FeSeO (P21/c)

The starting structure is a calculated one from the Alexandria database (agm001007031).

How was it computed?
We optimised the atoms and lattice with plane-wave PBEsol in VASP, keeping the symmetry. We then ran the hybrid HSE06 (VASP), r2SCAN (VASP) and OFR2 (VASP) on the result.

Computing times, on virtual CPUs of a shared Intel Xeon server
Method | k-points | One run
PBEsol (VASP) | 7×7×7 | not given
r2SCAN (VASP) | 7×7×7 | not given
OFR2 (VASP) | 7×7×7 | not given
r2SCAN-L (VASP) | 7×7×7 | not given
HSE06 (VASP) | 6×6×6 | not given
PBEsol+DMFT (w2dynamics) | 8×8×8 | 10 min on 8 CPUs
One run is the wall time to compute the 12-atom cell from scratch, at fixed geometry with those k-points, plus any analysis of its bands, orbitals and charges, which differs between methods. HSE06 (VASP) takes its exact exchange from every second k-point along each axis. DMFT's k-points and times are for primitive cells, which can have fewer atoms, and one run covers its bands and all the iterations of its loop.

The properties listed below are for a state with no moment on Fe. OFR2 is an orbital-free form of r2SCAN, made for metals, which takes the density's Laplacian in place of the kinetic energy density. OFR2 typically makes a semiconductor's gap 1.0 eV too narrow.

Where are the atoms?
data_FeSeO
_symmetry_space_group_name_H-M 'P21/c'
_symmetry_Int_Tables_number 14
_cell_length_a 5.289
_cell_length_b 5.153
_cell_length_c 5.302
_cell_angle_alpha 90
_cell_angle_beta 105.03
_cell_angle_gamma 90
loop_
_atom_site_label
_atom_site_fract_x
_atom_site_fract_y
_atom_site_fract_z
O1 0.1397 0.3872 0.3472
Fe1 0.2228 0.0172 0.2339
Se1 0.3391 0.6162 0.1515

What does the calculation predict?
Band gap (eV): PBEsol gives 0.33, HSE06 gives 2.22, r2SCAN gives 0.95, OFR2 gives 0.65
Formation energy (eV/atom): PBEsol gives −0.644
Volume per atom (Å³): PBEsol gives 11.63

In PBEsol the gap is indirect; the valence edge is mainly Fe d; the conduction edge is mainly Fe d. The machine-learned potential MACE-MPA-0 has no result, as it relaxes the parent to another structure. Dynamical mean-field theory (PBEsol+DMFT in w2dynamics; U = 7.2 eV and J = 0.82 eV on Fe d; a static U of 8 eV on O p and 3 eV on Se p) describes the paramagnet at 600 K. Such results depend on U and J, and a gap is typically 0.6 eV off. The paramagnet is an insulator, whose states are 92% Fe d just below the gap and 70% just above. It has a gap of about 0.5 eV and no large unscreened d moment.